Relaxed structures: HgSe

Biaxial strain was applied to HgSe in the (111) plane. Positive strain is tensile. The atoms and the rest of the lattice relaxed, so that the only stress is the imposed one.

HgSe (F-43m), -2.4% biaxial strain in the (111) plane, relaxed in PBE:
{"group": "R3m", "cell": {"a": 4.321, "c": 11.062}, "sites": [["Hg", "3a", 0, 0, 0.0035], ["Se", "3a", 0, 0, 0.2465]]}

HgSe (F-43m), -1.2% biaxial strain in the (111) plane, relaxed in PBE:
{"group": "R3m", "cell": {"a": 4.374, "c": 10.951}, "sites": [["Hg", "3a", 0, 0, 0.9983], ["Se", "3a", 0, 0, 0.7517]]}

HgSe (F-43m), +1.2% biaxial strain in the (111) plane, relaxed in PBE:
{"group": "R3m", "cell": {"a": 4.48, "c": 10.739}, "sites": [["Hg", "3a", 0, 0, 0.9985], ["Se", "3a", 0, 0, 0.2515]]}

HgSe (F-43m), +2.4% biaxial strain in the (111) plane, relaxed in PBE:
{"group": "R3m", "cell": {"a": 4.533, "c": 10.643}, "sites": [["Hg", "3a", 0, 0, 0.9973], ["Se", "3a", 0, 0, 0.2527]]}

HgSe (F-43m), +2.4% biaxial strain in the (111) plane, other dimensions held, relaxed in PBE:
{"group": "R3m", "cell": {"a": 4.533, "c": 10.843}, "sites": [["Hg", "3a", 0, 0, 0.9987], ["Se", "3a", 0, 0, 0.2513]]}
